Relaxed structures: InSBr

In InSBr, every In atom was replaced by Al, Sb or Bi. Each began in the structure of InSBr, and the atoms and the lattice relaxed within its symmetry.

InSBr (P3m1), relaxed in r2SCAN+D3(BJ) (VASP):
{"group": "P3m1", "cell": {"a": 3.838, "c": 6.159}, "sites": [["Br", "1c", "2/3", "1/3", 0.7052], ["In", "1a", 0, 0, 0.0033], ["S", "1b", "1/3", "2/3", 0.1978]]}

InSBr (P3m1), relaxed in rev-vdW-DF2 (VASP):
{"group": "P3m1", "cell": {"a": 3.86, "c": 6.109}, "sites": [["Br", "1c", "2/3", "1/3", 0.6999], ["In", "1a", 0, 0, 0.0035], ["S", "1b", "1/3", "2/3", 0.203]]}

InSBr (P3m1), relaxed in r2SCAN+rVV10 (VASP):
{"group": "P3m1", "cell": {"a": 3.838, "c": 6.144}, "sites": [["Br", "1c", "2/3", "1/3", 0.7042], ["In", "1a", 0, 0, 0.0033], ["S", "1b", "1/3", "2/3", 0.1988]]}

AlSBr (P3m1), relaxed in r2SCAN+D3(BJ) (VASP):
{"group": "P3m1", "cell": {"a": 3.526, "c": 6.076}, "sites": [["Al", "1a", 0, 0, 0.0031], ["Br", "1c", "2/3", "1/3", 0.7198], ["S", "1b", "1/3", "2/3", 0.1834]]}

AlSBr (P3m1), relaxed in rev-vdW-DF2 (VASP):
{"group": "P3m1", "cell": {"a": 3.545, "c": 6.048}, "sites": [["Al", "1a", 0, 0, 0.0034], ["Br", "1c", "2/3", "1/3", 0.716], ["S", "1b", "1/3", "2/3", 0.1871]]}

AlSBr (P3m1), relaxed in r2SCAN+rVV10 (VASP):
{"group": "P3m1", "cell": {"a": 3.532, "c": 6.085}, "sites": [["Al", "1a", 0, 0, 0.0032], ["Br", "1c", "2/3", "1/3", 0.7198], ["S", "1b", "1/3", "2/3", 0.1834]]}

SbSBr (P3m1), relaxed in r2SCAN+D3(BJ) (VASP):
{"group": "P3m1", "cell": {"a": 3.933, "c": 6.285}, "sites": [["Br", "1c", "2/3", "1/3", 0.6901], ["S", "1b", "1/3", "2/3", 0.218], ["Sb", "1a", 0, 0, 0.9984]]}

SbSBr (P3m1), relaxed in r2SCAN+rVV10 (VASP):
{"group": "P3m1", "cell": {"a": 3.936, "c": 6.288}, "sites": [["Br", "1c", "2/3", "1/3", 0.6895], ["S", "1b", "1/3", "2/3", 0.2185], ["Sb", "1a", 0, 0, 0.9984]]}

BiSBr (P3m1), relaxed in rev-vdW-DF2 (VASP):
{"group": "P3m1", "cell": {"a": 4.066, "c": 6.248}, "sites": [["Bi", "1a", 0, 0, 0.9983], ["Br", "1c", "2/3", "1/3", 0.683], ["S", "1b", "1/3", "2/3", 0.2251]]}

BiSBr (P3m1), relaxed in r2SCAN+rVV10 (VASP):
{"group": "P3m1", "cell": {"a": 4.051, "c": 6.299}, "sites": [["Bi", "1a", 0, 0, 0.9979], ["Br", "1c", "2/3", "1/3", 0.6881], ["S", "1b", "1/3", "2/3", 0.2204]]}

SbSBr (P3m1), held on the lattice of InSBr, relaxed in r2SCAN+D3(BJ) (VASP):
{"group": "P3m1", "cell": {"a": 3.838, "c": 6.161}, "sites": [["Br", "1c", "2/3", "1/3", 0.6792], ["S", "1b", "1/3", "2/3", 0.2288], ["Sb", "1a", 0, 0, 0.9984]]}

SbSBr (P3m1), held on the lattice of InSBr, relaxed in rev-vdW-DF2 (VASP):
{"group": "P3m1", "cell": {"a": 3.86, "c": 6.109}, "sites": [["Br", "1c", "2/3", "1/3", 0.6742], ["S", "1b", "1/3", "2/3", 0.2339], ["Sb", "1a", 0, 0, 0.9983]]}

SbSBr (P3m1), held on the lattice of InSBr, relaxed in r2SCAN+rVV10 (VASP):
{"group": "P3m1", "cell": {"a": 3.838, "c": 6.144}, "sites": [["Br", "1c", "2/3", "1/3", 0.6778], ["S", "1b", "1/3", "2/3", 0.2302], ["Sb", "1a", 0, 0, 0.9985]]}
